Relaxed structures: W2AgCuAl8

In W2AgCuAl8, one W atom in 6 (next to 9 Al and 3 Cu) was replaced by Zr, Nb or Ta. All runs used one cell of 36 atoms, in which the atoms and the lattice relaxed.

W2AgCuAl8 (P312), relaxed in r2SCAN+SOC:
{"group": "P312", "cell": {"a": 4.95, "c": 8.571}, "sites": [["Ag", "1e", "2/3", "1/3", 0], ["Al", "1a", 0, 0, 0], ["Al", "1b", 0, 0, 0.5], ["Al", "6l", 0.0071, 0.3453, 0.255], ["Cu", "1d", "1/3", "2/3", 0.5], ["W", "1c", "1/3", "2/3", 0], ["W", "1f", "2/3", "1/3", 0.5]]}

W2AgCuAl8 (P312), relaxed in HSE06:
{"group": "P312", "cell": {"a": 5.037, "c": 8.42}, "sites": [["Ag", "1e", "2/3", "1/3", 0], ["Al", "1a", 0, 0, 0], ["Al", "1b", 0, 0, 0.5], ["Al", "6l", 0.0062, 0.353, 0.2546], ["Cu", "1d", "1/3", "2/3", 0.5], ["W", "1c", "1/3", "2/3", 0], ["W", "1f", "2/3", "1/3", 0.5]]}

Zr substituting for W (next to 9 Al and 3 Cu) in W2AgCuAl8 (P312), 1 in 6, relaxed in r2SCAN:
{"group": "R32", "cell": {"a": 8.584, "c": 26.135}, "sites": [["Ag", "3a", 0, 0, 0], ["Ag", "6c", 0, 0, 0.3313], ["Al", "9d", 0, 0.3344, 0], ["Al", "9e", 0, 0.351, 0.5], ["Al", "18f", 0.1036, 0.8824, 0.9166], ["Al", "18f", 0.1046, 0.5596, 0.914], ["Al", "18f", 0.1058, 0.5543, 0.2513], ["Cu", "9e", 0, 0.6624, 0.5], ["W", "6c", 0, 0, 0.1657], ["W", "9d", 0, 0.6663, 0], ["Zr", "3b", 0, 0, 0.5]]}

Zr substituting for W (next to 9 Al and 3 Cu) in W2AgCuAl8 (P312), 1 in 6, relaxed in PBEsol:
{"group": "R32", "cell": {"a": 8.58, "c": 26.073}, "sites": [["Ag", "3a", 0, 0, 0], ["Ag", "6c", 0, 0, 0.3314], ["Al", "9d", 0, 0.3341, 0], ["Al", "9e", 0, 0.3501, 0.5], ["Al", "18f", 0.1021, 0.8818, 0.9166], ["Al", "18f", 0.1056, 0.8783, 0.2475], ["Al", "18f", 0.1072, 0.5556, 0.2513], ["Cu", "9e", 0, 0.662, 0.5], ["W", "6c", 0, 0, 0.1658], ["W", "9d", 0, 0.6663, 0], ["Zr", "3b", 0, 0, 0.5]]}

Zr substituting for W (next to 9 Al and 3 Cu) in W2AgCuAl8 (P312), 1 in 6, relaxed in r2SCAN+SOC:
{"group": "R32", "cell": {"a": 8.582, "c": 26.135}, "sites": [["Ag", "3a", 0, 0, 0], ["Ag", "6c", 0, 0, 0.3313], ["Al", "9d", 0, 0.3345, 0], ["Al", "9e", 0, 0.3506, 0.5], ["Al", "18f", 0.1039, 0.8827, 0.9166], ["Al", "18f", 0.1046, 0.5596, 0.9141], ["Al", "18f", 0.1056, 0.5542, 0.2512], ["Cu", "9e", 0, 0.6616, 0.5], ["W", "6c", 0, 0, 0.1657], ["W", "9d", 0, 0.6666, 0], ["Zr", "3b", 0, 0, 0.5]]}

Zr substituting for W (next to 9 Al and 3 Cu) in W2AgCuAl8 (P312), 1 in 6, relaxed in HSE06:
{"group": "R32", "cell": {"a": 8.72, "c": 25.729}, "sites": [["Ag", "3a", 0, 0, 0], ["Ag", "6c", 0, 0, 0.3311], ["Al", "9d", 0, 0.3335, 0], ["Al", "9e", 0, 0.3513, 0.5], ["Al", "18f", 0.0975, 0.8796, 0.9168], ["Al", "18f", 0.1026, 0.876, 0.2476], ["Al", "18f", 0.1083, 0.5557, 0.2518], ["Cu", "9e", 0, 0.6585, 0.5], ["W", "6c", 0, 0, 0.1658], ["W", "9d", 0, 0.6662, 0], ["Zr", "3b", 0, 0, 0.5]]}

Nb substituting for W (next to 9 Al and 3 Cu) in W2AgCuAl8 (P312), 1 in 6, relaxed in r2SCAN:
{"group": "R32", "cell": {"a": 8.586, "c": 25.851}, "sites": [["Ag", "3a", 0, 0, 0], ["Ag", "6c", 0, 0, 0.3324], ["Al", "9d", 0, 0.3339, 0], ["Al", "9e", 0, 0.3414, 0.5], ["Al", "18f", 0.1039, 0.8822, 0.9158], ["Al", "18f", 0.1057, 0.88, 0.2478], ["Al", "18f", 0.1084, 0.8838, 0.5828], ["Cu", "9e", 0, 0.6648, 0.5], ["Nb", "3b", 0, 0, 0.5], ["W", "6c", 0, 0, 0.1663], ["W", "9d", 0, 0.6665, 0]]}

Nb substituting for W (next to 9 Al and 3 Cu) in W2AgCuAl8 (P312), 1 in 6, relaxed in PBEsol:
{"group": "R32", "cell": {"a": 8.584, "c": 25.791}, "sites": [["Ag", "3a", 0, 0, 0], ["Ag", "6c", 0, 0, 0.3325], ["Al", "9d", 0, 0.3338, 0], ["Al", "9e", 0, 0.3408, 0.5], ["Al", "18f", 0.1024, 0.8817, 0.9158], ["Al", "18f", 0.1042, 0.8798, 0.2479], ["Al", "18f", 0.1069, 0.8836, 0.5828], ["Cu", "9e", 0, 0.6645, 0.5], ["Nb", "3b", 0, 0, 0.5], ["W", "6c", 0, 0, 0.1663], ["W", "9d", 0, 0.6664, 0]]}

Nb substituting for W (next to 9 Al and 3 Cu) in W2AgCuAl8 (P312), 1 in 6, relaxed in r2SCAN+SOC:
{"group": "R32", "cell": {"a": 8.577, "c": 25.886}, "sites": [["Ag", "3a", 0, 0, 0], ["Ag", "6c", 0, 0, 0.3324], ["Al", "9d", 0, 0.334, 0], ["Al", "9e", 0, 0.3408, 0.5], ["Al", "18f", 0.1046, 0.8826, 0.9157], ["Al", "18f", 0.1061, 0.8802, 0.2478], ["Al", "18f", 0.1085, 0.558, 0.2495], ["Cu", "9e", 0, 0.6642, 0.5], ["Nb", "3b", 0, 0, 0.5], ["W", "6c", 0, 0, 0.1663], ["W", "9d", 0, 0.6667, 0]]}

Nb substituting for W (next to 9 Al and 3 Cu) in W2AgCuAl8 (P312), 1 in 6, relaxed in HSE06:
{"group": "R32", "cell": {"a": 8.72, "c": 25.463}, "sites": [["Ag", "3a", 0, 0, 0], ["Ag", "6c", 0, 0, 0.3323], ["Al", "9d", 0, 0.3335, 0], ["Al", "9e", 0, 0.3427, 0.5], ["Al", "18f", 0.0984, 0.8799, 0.916], ["Al", "18f", 0.1011, 0.8777, 0.2478], ["Al", "18f", 0.1058, 0.8836, 0.583], ["Cu", "9e", 0, 0.6625, 0.5], ["Nb", "3b", 0, 0, 0.5], ["W", "6c", 0, 0, 0.1663], ["W", "9d", 0, 0.6661, 0]]}

Ta substituting for W (next to 9 Al and 3 Cu) in W2AgCuAl8 (P312), 1 in 6, relaxed in r2SCAN:
{"group": "R32", "cell": {"a": 8.581, "c": 25.858}, "sites": [["Ag", "3a", 0, 0, 0], ["Ag", "6c", 0, 0, 0.3323], ["Al", "9d", 0, 0.3334, 0], ["Al", "9e", 0, 0.3417, 0.5], ["Al", "18f", 0.1037, 0.8819, 0.9156], ["Al", "18f", 0.106, 0.8804, 0.2478], ["Al", "18f", 0.1085, 0.8841, 0.583], ["Cu", "9e", 0, 0.6685, 0.5], ["Ta", "3b", 0, 0, 0.5], ["W", "6c", 0, 0, 0.1663], ["W", "9d", 0, 0.6663, 0]]}

Ta substituting for W (next to 9 Al and 3 Cu) in W2AgCuAl8 (P312), 1 in 6, relaxed in PBEsol:
{"group": "R32", "cell": {"a": 8.579, "c": 25.809}, "sites": [["Ag", "3a", 0, 0, 0], ["Ag", "6c", 0, 0, 0.3323], ["Al", "9d", 0, 0.3334, 0], ["Al", "9e", 0, 0.3413, 0.5], ["Al", "18f", 0.1023, 0.8814, 0.9156], ["Al", "18f", 0.1045, 0.8801, 0.2479], ["Al", "18f", 0.1071, 0.8839, 0.583], ["Cu", "9e", 0, 0.668, 0.5], ["Ta", "3b", 0, 0, 0.5], ["W", "6c", 0, 0, 0.1663], ["W", "9d", 0, 0.6664, 0]]}

Ta substituting for W (next to 9 Al and 3 Cu) in W2AgCuAl8 (P312), 1 in 6, relaxed in r2SCAN+SOC:
{"group": "R32", "cell": {"a": 8.574, "c": 25.882}, "sites": [["Ag", "3a", 0, 0, 0], ["Ag", "6c", 0, 0, 0.3324], ["Al", "9d", 0, 0.3333, 0], ["Al", "9e", 0, 0.341, 0.5], ["Al", "18f", 0.1042, 0.8821, 0.9156], ["Al", "18f", 0.1064, 0.8806, 0.2479], ["Al", "18f", 0.1087, 0.884, 0.5829], ["Cu", "9e", 0, 0.6679, 0.5], ["Ta", "3b", 0, 0, 0.5], ["W", "6c", 0, 0, 0.1664], ["W", "9d", 0, 0.6664, 0]]}

Ta substituting for W (next to 9 Al and 3 Cu) in W2AgCuAl8 (P312), 1 in 6, relaxed in HSE06:
{"group": "R32", "cell": {"a": 8.72, "c": 25.463}, "sites": [["Ag", "3a", 0, 0, 0], ["Ag", "6c", 0, 0, 0.3322], ["Al", "9d", 0, 0.3333, 0], ["Al", "9e", 0, 0.3434, 0.5], ["Al", "18f", 0.0982, 0.8796, 0.9159], ["Al", "18f", 0.1012, 0.8778, 0.2479], ["Al", "18f", 0.1059, 0.8837, 0.5832], ["Cu", "9e", 0, 0.6658, 0.5], ["Ta", "3b", 0, 0, 0.5], ["W", "6c", 0, 0, 0.1663], ["W", "9d", 0, 0.6662, 0]]}
